Relaxed structures: La2MnZnN

In La2MnZnN, every Mn atom was replaced by Mg or Cu. Each began in the structure of La2MnZnN, and the atoms and the lattice relaxed within its symmetry.

La2MnZnN (P4/mmm), spin-polarized, relaxed in AM05 (VASP):
{"group": "P4/mmm", "cell": {"a": 5.195, "c": 3.716}, "sites": [["La", "2e", 0, 0.5, 0.5], ["Mn", "1a", 0, 0, 0], ["N", "1b", 0, 0, 0.5], ["Zn", "1c", 0.5, 0.5, 0]]}

La2MnZnN (P4/mmm), spin-polarized, relaxed in HSE06 (our DFT code):
{"group": "P4/mmm", "cell": {"a": 5.3, "c": 3.862}, "sites": [["La", "2e", 0, 0.5, 0.5], ["Mn", "1a", 0, 0, 0], ["N", "1b", 0, 0, 0.5], ["Zn", "1c", 0.5, 0.5, 0]]}

La2MgZnN (P4/mmm), relaxed in HSE06 (our DFT code):
{"group": "P4/mmm", "cell": {"a": 5.17, "c": 4.261}, "sites": [["La", "2e", 0, 0.5, 0.5], ["Mg", "1a", 0, 0, 0], ["N", "1b", 0, 0, 0.5], ["Zn", "1c", 0.5, 0.5, 0]]}

La2CuZnN (P4/mmm), relaxed in PBEsol (our DFT code):
{"group": "P4/mmm", "cell": {"a": 5.147, "c": 3.782}, "sites": [["Cu", "1a", 0, 0, 0], ["La", "2e", 0, 0.5, 0.5], ["N", "1b", 0, 0, 0.5], ["Zn", "1c", 0.5, 0.5, 0]]}

La2CuZnN (P4/mmm), relaxed in AM05 (VASP):
{"group": "P4/mmm", "cell": {"a": 5.145, "c": 3.796}, "sites": [["Cu", "1a", 0, 0, 0], ["La", "2e", 0, 0.5, 0.5], ["N", "1b", 0, 0, 0.5], ["Zn", "1c", 0.5, 0.5, 0]]}

La2CuZnN (P4/mmm), relaxed in HSE06 (our DFT code):
{"group": "P4/mmm", "cell": {"a": 5.207, "c": 3.873}, "sites": [["Cu", "1a", 0, 0, 0], ["La", "2e", 0, 0.5, 0.5], ["N", "1b", 0, 0, 0.5], ["Zn", "1c", 0.5, 0.5, 0]]}
